Relaxed structures: Rb2PdI2Br4

In Rb2PdI2Br4, one Br atom in 16 was replaced by Cl, Se or Te. All runs used one cell of 36 atoms, in which the atoms and the lattice relaxed.

Cl substituting for Br in Rb2PdI2Br4 (I4/mmm), 1 in 16, relaxed in r2SCAN:
{"group": "Imm2", "cell": {"a": 11.879, "b": 17.819, "c": 11.848}, "sites": [["Br", "2a", 0, 0, 0.795], ["Br", "2b", 0, 0.5, 0.2081], ["Br", "2b", 0, 0.5, 0.7933], ["Br", "4c", 0.2068, 0, 0.002], ["Br", "4c", 0.207, 0.5, 0.0007], ["Br", "4d", 0, 0.2497, 0.7077], ["Br", "4d", 0, 0.251, 0.2929], ["Br", "8e", 0.207, 0.2498, 0.5004], ["Cl", "2a", 0, 0, 0.1995], ["I", "4d", 0, 0.0802, 0.4948], ["I", "4d", 0, 0.1698, 0.0003], ["I", "4d", 0, 0.3304, 0.0004], ["I", "4d", 0, 0.4197, 0.5007], ["Pd", "2a", 0, 0, 0.0022], ["Pd", "2b", 0, 0.5, 0.0006], ["Pd", "4d", 0, 0.2499, 0.5004], ["Rb", "8e", 0.2439, 0.1237, 0.2496], ["Rb", "8e", 0.25, 0.1254, 0.7504]]}

Cl substituting for Br in Rb2PdI2Br4 (I4/mmm), 1 in 16, relaxed in PBEsol:
{"group": "Imm2", "cell": {"a": 11.632, "b": 17.51, "c": 11.608}, "sites": [["Br", "2a", 0, 0, 0.7929], ["Br", "2b", 0, 0.5, 0.211], ["Br", "2b", 0, 0.5, 0.7906], ["Br", "4c", 0.2097, 0, 0.0021], ["Br", "4c", 0.2099, 0.5, 0.0008], ["Br", "4d", 0, 0.2503, 0.7102], ["Br", "4d", 0, 0.2511, 0.2898], ["Br", "8e", 0.2099, 0.2499, 0.5002], ["Cl", "2a", 0, 0, 0.2025], ["I", "4d", 0, 0.0822, 0.496], ["I", "4d", 0, 0.1677, 0.9989], ["I", "4d", 0, 0.3324, 0.0002], ["I", "4d", 0, 0.4177, 0.5009], ["Pd", "2a", 0, 0, 0.0027], ["Pd", "2b", 0, 0.5, 0.0008], ["Pd", "4d", 0, 0.2502, 0.5002], ["Rb", "8e", 0.2438, 0.1236, 0.2497], ["Rb", "8e", 0.2499, 0.3746, 0.2503]]}

Se substituting for Br in Rb2PdI2Br4 (I4/mmm), 1 in 16, relaxed in r2SCAN:
36
Lattice="8.4306 -8.4304 0.0008 -8.2618 -8.2617 0.125 8.4104 -0.0192 -9.065" pbc="T T T"
Br 10.333 -10.038 -8.988
Pd 8.585 -8.263 -8.983
Br 6.809 -6.515 -8.99
Br 10.329 -6.519 -8.959
Br 14.969 -6.796 -8.88
Br 10.054 -1.877 -8.883
Pd 8.257 -0.16 -8.905
Br 6.45 -1.97 -8.797
I 3.394 -5.019 -7.839
I 4.465 -12.384 -7.585
Rb 12.67 -8.408 -6.738
Rb 8.443 -4.178 -6.738
Rb 8.296 -12.33 -6.615
Rb 4.511 -8.555 -6.619
I 8.577 -8.27 -6.115
I 0.21 -8.207 -5.989
Br 2.659 -14.191 -4.635
Br 6.021 -2.396 -4.603
Br 2.557 -5.858 -4.493
Br 6.029 -5.875 -4.5
Br 2.541 -2.388 -4.5
Br 6.129 -14.202 -4.377
Br 2.642 -10.72 -4.378
Pd 4.288 -4.128 -4.406
Pd 4.38 -12.466 -4.318
Br 6.138 -10.706 -4.157
I 0.188 -8.224 -2.79
I 8.548 -8.299 -2.747
Rb 0.07 -12.179 -2.214
Rb -3.759 -8.347 -2.215
Rb 4.201 -8.26 -2.116
Rb 0.154 -4.216 -2.115
I 4.312 -4.106 -1.584
I 4.018 -12.829 -1.535
Se 1.575 -15.272 -0.75
Br -1.573 -9.991 0.087

Se substituting for Br in Rb2PdI2Br4 (I4/mmm), 1 in 16, relaxed in PBEsol:
36
Lattice="8.269 -8.2682 -0.0043 -8.0834 -8.0825 0.1832 8.2747 0.0012 -8.9287" pbc="T T T"
Br 6.715 -9.812 -8.764
Br 10.184 -9.841 -8.786
Pd 8.453 -8.076 -8.769
Br 6.688 -6.344 -8.789
Pd 8.173 -0.088 -8.782
Br 10.183 -6.346 -8.735
Br 6.373 -1.885 -8.727
Br 6.661 -14.649 -8.571
Br 1.877 -9.871 -8.562
I 3.317 -4.941 -7.685
I 4.404 -12.125 -7.363
Rb 12.511 -8.223 -6.646
Rb 8.3 -4.023 -6.642
Rb 8.151 -12.08 -6.486
Rb 4.444 -8.376 -6.486
I 8.448 -8.079 -5.942
I 0.2 -8.057 -5.827
Br 2.607 -13.922 -4.565
Br 2.482 -5.773 -4.482
Br 5.933 -5.784 -4.452
Br 2.476 -2.322 -4.454
Br 5.925 -2.335 -4.549
Pd 4.203 -4.055 -4.362
Br 6.058 -13.936 -4.287
Pd 4.321 -12.205 -4.261
Br 2.588 -10.471 -4.288
Br 6.068 -10.456 -4.085
I 0.207 -8.051 -2.66
I 8.379 -8.149 -2.687
Rb 0.066 -11.944 -2.108
Rb -3.686 -8.19 -2.112
Rb 4.137 -8.083 -2.053
Rb 0.176 -4.116 -2.051
I 4.213 -4.042 -1.592
I 3.957 -12.566 -1.548
Se 1.66 -14.867 -0.643

Te substituting for Br in Rb2PdI2Br4 (I4/mmm), 1 in 16, relaxed in r2SCAN:
36
Lattice="8.4232 -8.4222 -0.0014 -8.4232 -8.4222 -0.0778 8.3828 -0.0419 -8.8967" pbc="T T T"
Br 10.206 -10.157 -8.926
Br 6.732 -10.109 -8.92
Pd 16.399 -8.865 -8.897
Br 14.651 -7.088 -8.899
Br 6.687 -6.635 -8.927
Br 9.749 -2.194 -8.898
Br 6.169 -2.245 -8.81
I 4.311 -12.528 -7.606
I 3.601 -4.819 -7.605
Rb 12.45 -8.49 -6.687
Rb 8.351 -4.392 -6.687
Rb 8.295 -12.291 -6.58
Rb 4.558 -8.543 -6.575
I 0.394 -8.024 -6.412
I 8.535 -8.306 -6.036
Br 2.52 -14.318 -4.68
Br 6.055 -2.36 -4.613
Br 5.995 -14.337 -4.48
Br 2.505 -10.844 -4.48
Br 6.035 -5.873 -4.451
Br 2.543 -2.386 -4.45
Pd 4.245 -12.595 -4.427
Br 2.572 -5.848 -4.367
Pd 4.306 -4.111 -4.413
Br 6.006 -10.836 -4.245
I 0.147 -8.273 -2.94
I 8.684 -8.156 -2.639
Rb -0.102 -12.25 -2.394
Rb -3.837 -8.52 -2.392
Rb 4.059 -8.478 -2.226
Rb -0.056 -4.362 -2.23
I 3.812 -13.029 -1.581
I 4.36 -4.059 -1.526
Te 1.423 -15.417 -0.212
Pd 0.101 -8.317 -0.04
Br 1.856 -6.562 -0.035

Te substituting for Br in Rb2PdI2Br4 (I4/mmm), 1 in 16, relaxed in PBEsol:
36
Lattice="8.2829 -8.2829 -0.001 -8.2068 -8.2068 -0.0393 8.2247 -0.0592 -8.7017" pbc="T T T"
Br 6.605 -9.957 -8.705
Br 14.458 -6.888 -8.687
Br 6.078 -2.198 -8.662
Br 9.669 -2.104 -8.685
Pd 7.876 -0.401 -8.685
I 4.252 -12.309 -7.314
I 3.618 -4.662 -7.304
Rb 12.274 -8.334 -6.554
Rb 8.224 -4.29 -6.553
Rb 8.137 -12.149 -6.466
Rb 4.417 -8.422 -6.464
I 0.396 -7.881 -6.163
I 8.44 -8.121 -5.864
Br 2.524 -14.037 -4.512
Br 5.961 -2.317 -4.53
Br 5.94 -5.81 -4.385
Pd 4.221 -4.057 -4.372
Br 2.469 -2.339 -4.389
Br 5.968 -14.065 -4.329
Pd 4.242 -12.32 -4.32
Br 2.498 -10.593 -4.329
Br 2.5 -5.779 -4.261
Br 5.988 -10.575 -4.181
I 0.189 -8.091 -2.899
I 8.583 -7.978 -2.596
Rb -0.087 -12.069 -2.289
Rb -3.792 -8.366 -2.29
Rb 4.069 -8.293 -2.158
Rb -0.013 -4.21 -2.159
I 3.771 -12.791 -1.514
I 4.241 -4.034 -1.504
Te 1.56 -15 -0.111
Br 1.823 -9.945 -0.023
Pd 0.115 -8.163 -0.024
Br -1.667 -6.455 -0.025
Br 1.854 -6.424 -0.037
